Relaxed structures: Na2PbMnCl6

In Na2PbMnCl6, one Cl atom in 24 (site 1 of 2) was replaced by S, Se or Br. All runs used one cell of 40 atoms, in which the atoms and the lattice relaxed.

Na2PbMnCl6 (R3), spin-polarized, relaxed in r2SCAN:
{"group": "R3", "cell": {"a": 6.916, "c": 18.648}, "sites": [["Cl", "9b", 0.0033, 0.7132, 0.6056], ["Cl", "9b", 0.0088, 0.3666, 0.4299], ["Mn", "3a", 0, 0, 0.6942], ["Na", "3a", 0, 0, 0.002], ["Na", "3a", 0, 0, 0.4943], ["Pb", "3a", 0, 0, 0.1999]]}

S substituting for Cl (site 1 of 2) in Na2PbMnCl6 (R3), 1 in 24, spin-polarized, relaxed in r2SCAN:
40
Lattice="-6.9464 -3.9672 6.2481 6.9427 -4.0287 6.204 -0.0551 7.8907 6.1578" pbc="T T T"
Na 3.48 -2.045 3.232
Na -3.482 -1.935 3.203
Na 0.014 3.903 3.173
Cl -0.963 -1.955 4.428
Cl 2.168 0.092 4.4
Cl -1.184 1.746 4.414
Mn 0.014 -0.035 5.715
Na -3.477 1.936 6.191
Cl 4.309 -4.397 7.133
Cl 4.961 0.013 7.32
Cl 1.012 1.691 7.316
Cl -2.521 4.206 7.316
Cl 1.42 5.941 7.315
Cl -2.423 -4.258 7.386
Cl -5.977 -1.763 7.355
Cl 0.988 -1.735 7.375
Cl -2.011 -0.017 7.359
Pb -3.491 -2.011 8.71
Pb -0.038 3.924 8.669
Pb 3.444 -1.799 8.838
Na -0.032 -0.002 9.434
Cl -0.966 -5.957 10.641
Cl 2.129 -3.861 10.609
Cl -1.228 -2.215 10.632
Cl -4.468 0.021 10.637
Cl 5.518 1.945 10.559
Cl -1.388 2.113 10.582
Cl 2.214 3.573 10.554
Cl -4.763 3.754 10.617
S 2.521 0.032 10.669
Mn 3.428 1.767 11.817
Mn 0.001 -4.014 11.91
Mn -3.53 1.972 11.898
Na 6.805 3.827 12.332
Na -3.492 -2.031 12.382
Na -0.018 3.885 12.371
Cl -2.53 0.216 13.546
Cl 1.399 1.823 13.479
Cl 1.039 -2.357 13.592
Pb -0.055 -0.102 14.875

S substituting for Cl (site 1 of 2) in Na2PbMnCl6 (R3), 1 in 24, spin-polarized, relaxed in PBEsol:
40
Lattice="-6.9261 -3.9535 6.1677 6.9179 -4.0112 6.1215 -0.0541 7.8554 6.0743" pbc="T T T"
Na 3.468 -2.034 3.225
Na -3.469 -1.933 3.185
Na 0.008 3.886 3.165
Cl 2.124 0.121 4.332
Cl -1.194 1.688 4.339
Cl -0.926 -1.939 4.373
Mn 0.009 -0.036 5.641
Na 0.037 -3.997 6.18
Na -3.472 1.935 6.15
Cl 4.241 -4.365 7.007
Cl -5.927 -1.725 7.236
Cl -1.985 -0.052 7.247
Cl 4.963 -0.051 7.198
Cl 0.962 1.684 7.201
Cl -2.469 4.238 7.174
Cl 1.436 5.875 7.203
Cl -2.459 -4.243 7.276
Cl 1.007 -1.694 7.262
Pb -3.481 -2.003 8.611
Pb -0.037 3.906 8.568
Pb 3.43 -1.808 8.73
Na -0.029 -0.01 9.355
Cl 5.467 1.986 10.391
Cl -1.417 2.128 10.434
Cl 2.194 3.517 10.402
Cl -0.927 -5.919 10.493
Cl 2.091 -3.82 10.458
Cl -1.236 -2.252 10.49
Cl -4.42 0.03 10.494
S 2.548 0.061 10.522
Cl -4.753 3.696 10.473
Mn 3.404 1.763 11.646
Mn -3.52 1.959 11.741
Mn 0.002 -4.001 11.751
Na 6.777 3.807 12.21
Na -3.483 -2.036 12.269
Cl -2.498 0.244 13.349
Cl 1.427 1.767 13.272
Cl 0.983 -2.349 13.393
Pb -0.061 -0.106 14.697

Se substituting for Cl (site 1 of 2) in Na2PbMnCl6 (R3), 1 in 24, spin-polarized, relaxed in r2SCAN:
40
Lattice="-6.9203 -3.9756 6.2317 6.9522 -4.0203 6.2385 -0.0227 7.953 6.2071" pbc="T T T"
Na 3.506 -2.04 3.235
Na -3.455 -1.938 3.234
Na 0.017 3.941 3.202
Cl -0.933 -1.965 4.423
Cl 2.198 0.09 4.431
Cl -1.169 1.747 4.405
Mn 0.026 -0.03 5.706
Na -3.412 1.958 6.24
Cl 4.409 -4.371 7.231
Cl -2.014 -0.051 7.333
Cl 0.986 1.727 7.309
Cl -2.419 -4.264 7.374
Cl -5.95 -1.745 7.356
Cl 1.001 -1.726 7.373
Cl 4.975 0.049 7.371
Cl -2.453 4.254 7.381
Cl 1.456 5.994 7.363
Pb -3.485 -2.032 8.727
Pb 0.01 3.97 8.72
Pb 3.462 -1.836 8.827
Na -0.112 0.018 9.368
Cl -1.204 -2.208 10.644
Cl 5.57 2.021 10.633
Cl -1.34 2.152 10.627
Cl -4.709 3.785 10.638
Cl -0.919 -5.95 10.657
Cl 2.166 -3.834 10.663
Cl -4.418 0.045 10.654
Se 2.462 0.067 10.726
Cl 2.289 3.673 10.66
Mn 0.027 -3.992 11.942
Mn 3.507 1.912 11.935
Mn -3.483 1.997 11.931
Na -3.455 -2.001 12.414
Na 0.025 3.948 12.429
Na 6.89 3.916 12.403
Cl 1.07 -2.315 13.631
Cl -2.469 0.253 13.581
Cl 1.48 1.955 13.618
Pb 0.018 -0.038 14.921

Se substituting for Cl (site 1 of 2) in Na2PbMnCl6 (R3), 1 in 24, spin-polarized, relaxed in PBEsol:
40
Lattice="-6.9146 -3.9672 6.1483 6.9211 -3.9966 6.1367 -0.0222 7.9159 6.1117" pbc="T T T"
Na 3.493 -2.023 3.223
Na -3.449 -1.94 3.21
Na 0.01 3.924 3.192
Cl -1.18 1.695 4.334
Cl -0.902 -1.941 4.357
Cl 2.147 0.124 4.355
Mn 0.019 -0.029 5.629
Na 3.451 1.955 6.143
Na 0.035 -3.985 6.181
Na -3.434 1.952 6.191
Cl 4.311 -4.333 7.058
Cl -5.917 -1.722 7.237
Cl -1.998 -0.083 7.211
Cl 4.975 -0.022 7.224
Cl 0.936 1.718 7.191
Cl -2.414 4.292 7.206
Cl 1.472 5.926 7.235
Cl -2.468 -4.25 7.255
Cl 1.015 -1.678 7.255
Pb -3.485 -2.021 8.617
Pb 0.013 3.951 8.604
Pb 3.447 -1.827 8.718
Na -0.127 0.005 9.286
Cl 5.511 2.071 10.434
Cl -0.89 -5.916 10.483
Cl 2.116 -3.805 10.489
Cl -1.229 -2.251 10.489
Cl -4.382 0.05 10.497
Cl -1.38 2.173 10.461
Cl 2.251 3.628 10.479
Cl -4.709 3.721 10.476
Se 2.483 0.107 10.555
Mn 3.473 1.893 11.732
Mn 0.019 -3.986 11.76
Mn -3.483 1.981 11.756
Na 6.851 3.895 12.246
Cl 0.995 -2.319 13.413
Cl -2.455 0.279 13.362
Cl 1.497 1.894 13.368
Pb -0.002 -0.045 14.708

Br substituting for Cl (site 1 of 2) in Na2PbMnCl6 (R3), 1 in 24, spin-polarized, relaxed in r2SCAN:
40
Lattice="-6.9077 -4.006 6.1997 6.9271 -3.9883 6.2329 0.025 8.0408 6.2465" pbc="T T T"
Na -3.44 -2.005 3.238
Na 3.484 -1.99 3.215
Na -0.002 4.022 3.238
Cl -0.936 -1.957 4.411
Cl 2.171 0.144 4.432
Cl -1.212 1.795 4.402
Mn -0.002 0.002 5.69
Na -3.432 2.007 6.224
Na 3.462 2.02 6.218
Cl -2.446 -4.284 7.339
Cl -2.018 -0.011 7.325
Cl 0.974 1.754 7.329
Cl 4.573 -4.288 7.408
Cl -5.928 -1.735 7.354
Cl 0.976 -1.719 7.355
Cl 4.932 0.031 7.378
Cl -2.416 4.291 7.381
Cl 1.495 6.052 7.38
Pb -3.467 -2.023 8.711
Pb 3.459 -1.999 8.707
Pb 0.044 4.034 8.739
Na -0.111 0.012 9.37
Cl -0.916 -5.943 10.626
Cl -1.205 -2.205 10.634
Cl -4.379 0.065 10.634
Br 2.473 0.124 10.634
Cl -4.622 3.811 10.626
Cl 2.184 -3.84 10.662
Cl -1.266 2.18 10.658
Cl 5.678 2.223 10.664
Cl 2.313 3.897 10.709
Mn 0.017 -3.987 11.928
Mn -3.427 2.011 11.932
Mn 3.55 2.139 12.016
Na -6.835 4.048 12.39
Na 0.037 4.047 12.436
Cl 1.024 -2.259 13.596
Cl -2.439 0.282 13.586
Cl 1.542 2.12 13.654
Pb 0.055 0.048 14.928

Br substituting for Cl (site 1 of 2) in Na2PbMnCl6 (R3), 1 in 24, spin-polarized, relaxed in PBEsol:
40
Lattice="-6.8824 -3.9906 6.1258 6.8974 -3.9696 6.1561 0.0257 8.0136 6.1753" pbc="T T T"
Na -3.428 -1.998 3.232
Na 3.469 -1.981 3.204
Na -0.003 4.011 3.231
Cl -0.891 -1.932 4.347
Cl -1.213 1.753 4.347
Cl 2.131 0.173 4.374
Mn -0.002 0.004 5.617
Na -6.832 -3.978 6.112
Na 0.007 -3.974 6.156
Na -3.421 2.001 6.195
Na 3.447 2.017 6.188
Cl -2.488 -4.261 7.23
Cl -5.882 -1.689 7.249
Cl 0.999 -1.674 7.245
Cl -1.992 -0.054 7.212
Cl 0.926 1.752 7.227
Cl 4.508 -4.263 7.3
Cl 4.93 -0.007 7.269
Cl -2.385 4.315 7.275
Cl 1.509 5.986 7.272
Pb -3.454 -2.012 8.619
Pb 3.444 -1.986 8.618
Pb 0.043 4.019 8.648
Na -0.115 0.013 9.288
Cl -0.876 -5.903 10.491
Cl 2.14 -3.794 10.527
Cl -1.212 -2.236 10.5
Cl -4.321 0.082 10.5
Br 2.501 0.144 10.499
Cl -1.293 2.203 10.527
Cl 5.621 2.247 10.534
Cl -4.612 3.758 10.495
Cl 2.293 3.846 10.575
Mn 0.013 -3.969 11.78
Mn -3.415 2.006 11.787
Mn 3.533 2.14 11.872
Cl 0.969 -2.238 13.409
Cl -2.403 0.324 13.404
Cl 1.552 2.075 13.472
Pb 0.053 0.053 14.764

Br substituting for Cl (site 1 of 2) in Na2PbMnCl6 (R3), 1 in 24, spin-polarized, relaxed in HSE06:
40
Lattice="-6.9641 -4.0358 6.2311 6.9807 -4.0172 6.2619 0.0245 8.1028 6.2787" pbc="T T T"
Na 3.509 -2.008 3.249
Na -3.472 -2.019 3.271
Na 0 4.054 3.27
Cl -0.928 -1.977 4.425
Cl 2.185 0.17 4.442
Cl -1.236 1.802 4.421
Mn -0.001 0.004 5.708
Na -6.917 -4.025 6.214
Na 0.011 -4.021 6.255
Na -3.46 2.018 6.292
Na 3.49 2.04 6.283
Cl -2.493 -4.307 7.372
Cl 4.574 -4.309 7.429
Cl -5.955 -1.729 7.384
Cl 1.009 -1.712 7.381
Cl -2.022 -0.033 7.361
Cl 4.976 0.008 7.407
Cl 0.961 1.779 7.364
Cl -2.42 4.342 7.413
Cl 1.513 6.068 7.41
Pb -3.495 -2.037 8.753
Pb 3.489 -2.007 8.754
Pb 0.037 4.066 8.779
Na -0.112 0.014 9.435
Cl -0.908 -5.995 10.672
Cl 2.195 -3.847 10.704
Cl -1.235 -2.232 10.679
Cl -4.396 0.059 10.68
Br 2.511 0.11 10.679
Cl -1.283 2.219 10.702
Cl 5.719 2.257 10.711
Cl -4.679 3.833 10.678
Cl 2.309 3.91 10.749
Mn 0.015 -4.015 11.974
Mn -3.456 2.029 11.981
Mn 3.574 2.157 12.063
Cl -2.436 0.307 13.647
Cl 1.003 -2.263 13.655
Cl 1.554 2.102 13.71
Pb 0.052 0.048 15.007
